Relaxed structures from a DFT study of interstitial Mo in Y3Al5O12 (Ia-3d)

They can include metastable forms and reference structures, such as a clean host or a free molecule. Learned potentials proposed many of the starting structures, and made any amorphous part.

A periodic cell (Al20MoO48Y12), relaxed in DD-RSH-CAM:
81
Lattice="6.0052 6.0052 -6.0052 6.0052 6.0052 6.0052 6.0052 -6.0052 -6.0052" pbc="T T T"
O 11.733 0.297 -10.197
Al 10.52 -0.056 -8.99
O 13.201 2.707 -8.729
O 9.393 1.19 -8.435
Al 11.993 3.06 -7.517
O 8.386 3.346 -7.217
O 7.821 -0.382 -6.581
O 11.438 1.815 -6.39
O 6.304 -4.19 -6.285
O 12.635 4.215 -6.348
Al 9.028 4.514 -6.063
Al 9.066 -1.51 -6.025
Al 11.984 0.008 -5.967
Y 9.008 1.502 -6.005
Y 15.002 4.506 -5.994
Al 12.051 5.978 -5.998
O 7.821 5.726 -5.706
O 6.617 1.785 -5.649
O 10.221 -0.342 -5.383
O 13.795 6.365 -5.396
O 8.709 -2.722 -4.817
O 14.404 2.646 -4.787
O 9.584 3.387 -4.818
Y 5.721 -2.711 -4.505
Al 6.01 2.988 -4.521
Y 12.013 3.002 -4.505
O 6.38 -0.527 -4.227
O 12.369 0.61 -4.222
O 11.628 5.432 -4.192
O 8.652 1.22 -3.613
O 15.357 4.795 -3.627
O 4.803 2.411 -3.384
O 7.23 3.532 -3.376
O 13.231 8.399 -3.362
O 9.288 7.194 -3.299
Y 4.505 0.033 -3.035
Al 7.525 0.017 -3.007
Y 10.51 0.013 -3.015
Al 9.038 2.963 -3.01
Al 15.007 3.032 -3.044
Y 13.514 6.008 -3.005
Al 14.975 9.001 -2.975
Al 10.501 5.987 -2.946
O 10.801 2.38 -2.661
Y 7.509 5.717 -2.716
O 4.697 -2.372 -2.56
O 13.2 3.578 -2.62
O 2.631 1.225 -2.474
O 8.689 -1.161 -2.424
O 9.453 4.696 -2.373
O 6.388 0.594 -1.8
O 11.669 6.63 -1.792
O 5.563 5.377 -1.694
Y 6.039 2.97 -1.502
Al 11.955 3.022 -1.493
Y 12.024 8.997 -1.502
O 3.633 3.447 -1.311
O 8.417 2.623 -1.203
O 9.588 8.689 -1.163
O 4.314 -0.443 -0.631
O 10.172 0.322 -0.58
O 7.785 6.379 -0.531
O 11.382 4.314 -0.445
Y 3.29 1.502 -0.29
Al 8.994 1.486 0.004
Y 8.977 4.506 0.033
Al 12.019 6.047 -0.03
Al 9.005 7.524 0.015
O 11.433 10.171 0.32
O 5.476 1.78 0.372
O 6.599 4.206 0.379
O 10.212 6.388 0.592
O 9.54 2.631 1.223
Mo 1.503 1.501 1.501
Al 6.022 2.999 1.517
O 8.627 4.803 2.408
O 4.844 3.582 2.681
Al 7.491 6.01 2.986
Al 3.065 3.065 3.064
O 6.327 5.427 4.165
Al 5.945 5.944 5.943

A periodic cell (Al20MoO48Y12, charge +5, atomic moments summing to 0.9 μB), relaxed in r2SCAN:
81
Lattice="6.0052 6.0052 -6.0052 6.0052 6.0052 6.0052 6.0052 -6.0052 -6.0052" pbc="T T T"
O 11.586 0.549 -10.158
O 13.005 2.145 -8.632
O 9.389 1.383 -8.378
Mo 11.16 1.334 -8.31
Al 12.576 3.689 -7.818
O 8.402 3.389 -7.228
O 7.805 -0.349 -6.624
O 11.423 1.657 -6.462
O 6.578 -4.196 -6.394
O 12.626 4.294 -6.239
Al 9.021 -1.487 -6.019
Al 9.048 4.511 -6.022
Y 14.908 4.522 -5.952
Y 8.931 1.499 -5.887
Al 11.975 6.066 -5.927
O 6.653 1.775 -5.659
O 10.244 -0.362 -5.387
O 5.431 4.299 -5.355
O 7.803 5.653 -5.409
O 13.772 6.451 -5.394
O 8.405 -2.632 -4.771
O 14.371 2.609 -4.79
O 9.617 3.36 -4.787
Y 6.035 -2.878 -4.67
Al 6.169 2.898 -4.484
Y 11.992 3.02 -4.524
O 6.313 -0.573 -4.266
O 12.365 0.621 -4.158
O 11.657 5.428 -4.189
O 15.224 4.787 -3.679
Al 4.908 4.895 -3.662
O 8.637 1.176 -3.582
O 9.41 7.23 -3.586
O 4.829 2.751 -3.355
O 7.287 3.607 -3.338
O 13.185 8.459 -3.346
Al 7.428 0.053 -3.064
Y 7.722 5.886 -3.093
Y 10.526 0.036 -2.987
Y 4.455 0.079 -3.041
Al 9.075 2.995 -2.958
Al 14.897 3.02 -2.981
Al 10.573 6.03 -2.97
Y 13.508 6.024 -3.016
O 10.79 2.345 -2.65
O 13.173 3.627 -2.661
O 4.955 -2.467 -2.598
O 8.129 -1.455 -2.385
O 2.647 1.257 -2.395
O 9.467 4.781 -2.385
O 5.571 5.44 -1.992
O 6.321 0.628 -1.822
O 11.663 6.693 -1.778
Al 11.979 3.013 -1.551
Y 12.009 9.029 -1.485
Y 6.081 2.914 -1.422
O 8.444 2.638 -1.198
O 3.599 3.396 -1.231
O 9.538 8.7 -1.239
O 4.236 -0.351 -0.625
O 10.209 0.307 -0.592
O 7.757 6.336 -0.607
O 11.389 4.253 -0.436
Al 12.054 0.056 -0.068
Al 11.989 6.024 -0.058
Y 3.024 1.521 -0.035
Al 9.038 1.516 0.037
Y 9.037 4.526 -0.019
Al 8.967 7.517 -0.023
Al 6.069 5.941 0.179
O 5.359 1.812 0.409
O 6.601 4.206 0.371
O 10.225 6.438 0.595
O 9.627 2.674 1.267
Al 5.963 3.031 1.526
O 8.646 4.861 2.405
O 4.766 3.695 2.667
Al 3.114 2.968 2.937
Al 8.861 3.154 2.96
Al 7.504 6.046 3.053
O 6.375 5.383 4.246

A periodic cell (Al20MoO48Y12, charge +5, atomic moments summing to 0.9 μB), relaxed in r2SCAN:
81
Lattice="6.0052 6.0052 -6.0052 6.0052 6.0052 6.0052 6.0052 -6.0052 -6.0052" pbc="T T T"
Al 11.867 0.041 -11.854
O 11.655 0.599 -10.149
Al 9.053 -2.933 -8.954
Al 10.506 -0.047 -8.97
O 13.229 2.414 -8.576
O 9.361 1.16 -8.392
Al 11.968 3.028 -7.498
O 8.424 3.46 -7.346
O 7.789 -0.351 -6.663
O 11.369 1.787 -6.402
O 6.626 -4.271 -6.335
O 12.544 4.24 -6.315
Al 8.977 -1.451 -5.995
Al 6.073 -0.042 -6.012
Al 11.893 -0.022 -5.989
Y 8.991 1.526 -5.993
Y 15.01 4.491 -5.986
O 6.613 1.784 -5.646
O 7.949 5.594 -5.476
O 10.17 -0.341 -5.378
Al 9.573 4.82 -5.302
O 13.771 6.344 -5.318
O 8.386 -2.566 -4.756
O 9.624 3.235 -4.715
Y 6.033 -2.985 -4.483
Y 11.909 2.948 -4.487
Al 6.044 3.02 -4.495
O 11.145 5.386 -4.446
O 6.463 -0.616 -4.228
O 12.227 0.67 -4.222
O 8.656 1.187 -3.584
O 15.382 4.764 -3.627
O 9.315 7.264 -3.58
O 4.799 2.407 -3.355
O 7.238 3.629 -3.353
O 13.243 8.392 -3.365
Y 4.713 0.085 -3.117
Al 15.072 8.838 -3.072
Al 8.988 -2.943 -2.986
Al 7.569 -0.031 -2.98
Y 10.508 0.015 -2.983
Y 13.529 5.993 -2.971
Al 8.973 2.924 -2.944
Y 7.457 6.053 -2.905
Al 10.434 6.068 -2.946
O 4.755 -2.389 -2.674
O 13.214 3.591 -2.693
O 10.771 2.389 -2.559
O 2.584 1.142 -2.45
O 9.325 4.823 -2.38
O 8.662 -1.221 -2.316
O 6.407 0.584 -1.78
O 11.64 6.586 -1.82
Mo 2.155 -0.701 -1.657
O 5.643 5.395 -1.745
Y 6.027 3.038 -1.482
Al 12.04 2.965 -1.487
Y 11.929 8.889 -1.502
O 8.363 2.592 -1.194
O 3.574 3.39 -1.193
O 9.653 8.662 -1.229
O 4.007 -0.378 -0.84
O 10.184 0.343 -0.548
O 11.447 4.203 -0.366
O 7.829 6.355 -0.276
Y 9.085 4.425 -0.094
Al 9.167 7.487 -0.107
Al 6.108 0.065 -0.036
Al 8.966 1.478 0.026
Y 3.032 1.667 0.123
O 5.399 1.77 0.369
O 6.604 4.234 0.393
O 11.406 10.23 0.387
O 10.278 6.339 0.613
O 9.604 2.634 1.201
O 8.43 8.354 1.296
Al 6.016 3.017 1.514
Al 7.916 6.658 1.901
O 8.566 4.978 2.447
O 4.801 3.622 2.654
O 6.39 5.373 4.379

A periodic cell (Al20MoO48Y12, charge +1, atomic moments summing to 0.9 μB), relaxed in r2SCAN:
81
Lattice="6.0052 6.0052 -6.0052 6.0052 6.0052 6.0052 6.0052 -6.0052 -6.0052" pbc="T T T"
O 11.59 0.596 -10.246
Al 9.011 -2.978 -8.987
Al 10.47 -0.012 -9.023
O 13.186 2.441 -8.667
O 9.364 1.212 -8.433
Al 11.969 2.998 -7.527
O 8.34 3.284 -7.335
O 7.814 -0.366 -6.607
O 12.672 4.197 -6.462
O 6.563 -4.216 -6.394
O 11.37 1.792 -6.382
Al 8.885 4.439 -6.224
Al 9.02 -1.497 -6.031
Al 11.969 -0.003 -5.985
Y 9.03 1.46 -6.048
Y 15.008 4.52 -5.998
Al 6.071 0.013 -5.949
O 6.667 1.815 -5.58
O 13.87 6.382 -5.482
O 10.219 -0.38 -5.375
O 7.783 5.601 -5.413
O 9.561 3.35 -4.879
O 8.356 -2.584 -4.831
O 14.393 2.688 -4.766
Y 5.967 -2.996 -4.528
Al 6.011 3.023 -4.493
Y 12.043 3.019 -4.515
O 11.894 5.3 -4.325
Mo 9.831 5.433 -4.324
O 6.378 -0.61 -4.201
O 12.363 0.622 -4.191
O 8.647 1.169 -3.607
O 15.358 4.785 -3.624
O 9.278 7.356 -3.595
O 4.79 2.411 -3.379
O 7.247 3.618 -3.359
O 13.218 8.387 -3.436
Al 8.919 -2.911 -3.092
Y 4.508 -0.001 -3.012
Al 7.511 -0.027 -2.992
Y 10.532 -0.003 -3.003
Al 8.954 2.895 -3.029
Y 13.462 5.987 -3
Y 7.406 6.054 -2.947
O 10.743 2.475 -2.657
O 4.745 -2.396 -2.646
O 13.237 3.576 -2.599
O 8.657 -1.234 -2.371
O 2.652 1.212 -2.413
O 9.353 5.149 -2.155
Al 10.157 6.736 -2.166
O 6.378 0.605 -1.804
O 5.577 5.389 -1.778
O 11.79 6.738 -1.685
Y 5.985 3.011 -1.497
Al 11.976 3.041 -1.508
Y 12.1 9.055 -1.501
O 8.424 2.664 -1.25
O 9.634 8.327 -1.268
O 3.636 3.382 -1.223
O 10.239 0.366 -0.665
O 4.214 -0.44 -0.571
O 7.705 6.416 -0.505
O 11.418 4.26 -0.363
Y 2.952 1.521 -0.053
Al 9.05 1.518 -0.058
Al 6.115 -0.007 -0.048
Al 11.977 0.018 -0.005
Y 8.954 4.51 0.024
Al 8.923 7.481 0.147
O 5.404 1.752 0.349
O 11.378 10.211 0.346
O 6.57 4.212 0.376
O 10.217 6.379 0.605
O 9.623 2.637 1.172
Al 5.969 2.976 1.49
O 8.629 4.793 2.389
O 4.771 3.583 2.665
Al 8.993 2.959 2.922
Al 7.511 6.016 2.994
O 6.415 5.397 4.231
